Hg2BiSbO6 (R-3)

Hg2BiSbO6 was modelled from Zn2BiSbO6 (R3) by replacing Zn by Hg.

Structure relaxed by r2SCAN in the program VASP. Also run on that structure: G0W0@r2SCAN (VASP) and RPA@r2SCAN (VASP). Relaxed separately: PBEsol (VASP).

Computing times, on virtual CPUs of a shared Intel Xeon server
Method | k-points | One run
r2SCAN (VASP) | 8×8×8 | 3.3 min on 12 CPUs
PBEsol (VASP) | 8×8×8 | 3.1 min on 2 CPUs
TASK (VASP) | 8×8×8 | 4.8 min on 6 CPUs
mBJ (VASP) | 8×8×8 | 4.8 min on 2 CPUs
HSE06 (VASP) | 4×4×4 | 15 min on 16 CPUs
G0W0@r2SCAN (VASP) | 4×4×4 | 34 min on 16 CPUs
evGW@r2SCAN (VASP) | 2×2×2 | 5.5 min on 8 CPUs
RPA@r2SCAN (VASP) | n/a | 1.9 h on 16 CPUs
G0W0+BSE (VASP) | 6×6×6 | 25 min on 16 CPUs
One run is the wall time to compute the 10-atom cell from scratch, at fixed geometry with those k-points, plus any analysis of its bands, orbitals and charges, which differs between methods. The time of a method with +BSE in its name includes its semilocal bands and screening, but not the run whose gap it borrows. The RPA's time for a cell covers about twenty starts of its program, on the primitive cell and several k-meshes, which count as one run.

The G0W0@r2SCAN gap is rough, as its basis and k-mesh aren't fully converged. Spin-orbit coupling is left out of the properties listed below, though the crystal holds Bi, Hg and Sb. The RPA's numerical error is about 5 meV per atom in a crystal with a clear gap and 15 in one without, or at times three times that, so it doesn't resolve smaller differences. Optical values are for the mean permittivity over polarisations, from direct transitions, broadened by 0.1 eV or more, and lack excitons, local fields and phonons. They have a k-mesh of their own (12×12×12), which can leave them a few per cent off. For G0W0@r2SCAN they come from the transitions of r2SCAN, all moved by the difference between the direct gaps, which can jump by a few tenths of an eV where that gap changes its k-point or its bands. The onset of absorption is not the band gap. In tests on known crystals, it was typically 23% too low in PBEsol and 8% too low in r2SCAN. In tests on transparent crystals, the index at 589 nm was typically 11% too high in PBEsol and 6% too high in r2SCAN. In tests on known crystals, the index and extinction at 193 nm were typically 0.1 off, and at times 0.6. A method whose gap is too narrow can find absorption in a crystal that is really transparent at that wavelength.

Trigonal, R-3 (No. 148, hexagonal axes), with a = 5.781 Å, c = 14.582 Å
O 18f (0.0669, 0.3696, 0.0876)
Hg 6c (0, 0, 0.2497)
Sb 3b (0, 0, 1/2)
Bi 3a (0, 0, 0)

Hg has 3 O at 2.22 Å; Bi has 6 O at 2.35 Å; Sb has 6 O at 2.00 Å.

Property | r2SCAN | G0W0@r2SCAN | PBEsol | RPA@r2SCAN
Band gap (eV) | 1.64 | 2.31 | 1.35 | n/a
Formation energy (eV/atom) | −1.048 | n/a | −0.996 | −1.035
Volume per atom (Å³) | 14.07 | n/a | 13.99 | n/a
Onset of strong absorption (10 per μm), in eV | 2.35 | 3.05 | 2.02 | n/a
Reflectance at 589 nm (%) | 23.7 | 18.1 | 32.4 | n/a
Refractive index at 589 nm | 2.90 | 2.48 | 3.45 | n/a
Extinction coefficient at 193 nm | 1.13 | 1.04 | 1.09 | n/a

In r2SCAN the gap is indirect; the valence edge is mainly O p; the conduction edge is mainly O p and Hg s. evGW@r2SCAN tends to overestimate gaps. The self-consistent evGW@r2SCAN in the program VASP gives a band gap of 2.55 eV. Excitons were added by the Bethe-Salpeter equation (G0W0+BSE, in VASP), on r2SCAN bands moved rigidly to the gap of G0W0@r2SCAN. In tests, such excitons' binding energies lay 10 to 90% above those of published calculations. The ions are held still. In a polar crystal their screening weakens the real binding, at times severalfold if it is well under 1 eV. The equation's k-mesh and limited bands can put its refractive index 5% off, or 10% near the absorption edge. Too narrow a borrowed gap puts the excitons too low by as much, and an index too high. In G0W0+BSE, the lowest direct exciton's binding energy is 0.34 eV, the lowest bright exciton's energy is 2.62 eV, the onset of strong absorption is 2.51 eV and the mean refractive index at 589 nm is 2.88. The binding energy counts from the smallest direct gap, and that exciton is bright.

At 0 K, the machine-learned potential PET-OMat-S finds no imaginary vibration in a supercell of 80 atoms.